Relaxed structures: Sn3Ge4S3Se4

In Sn3Ge4S3Se4, every Ge atom was replaced by Zn or Cd. Each began in the structure of Sn3Ge4S3Se4, and the atoms and the lattice relaxed within its symmetry.

Sn3Cd4S3Se4 (R3m), held on the lattice of Sn3Ge4S3Se4, relaxed in PBEsol (VASP):
{"group": "R3m", "cell": {"a": 3.962, "c": 69.451}, "sites": [["Cd", "3a", 0, 0, 0.2897], ["Cd", "3a", 0, 0, 0.4257], ["Cd", "3a", 0, 0, 0.7125], ["Cd", "3a", 0, 0, 0.9993], ["S", "3a", 0, 0, 0.6437], ["S", "3a", 0, 0, 0.7811], ["S", "3a", 0, 0, 0.9342], ["Se", "3a", 0, 0, 0.0697], ["Se", "3a", 0, 0, 0.2173], ["Se", "3a", 0, 0, 0.3558], ["Se", "3a", 0, 0, 0.498], ["Sn", "3a", 0, 0, 0.1382], ["Sn", "3a", 0, 0, 0.5771], ["Sn", "3a", 0, 0, 0.8577]]}
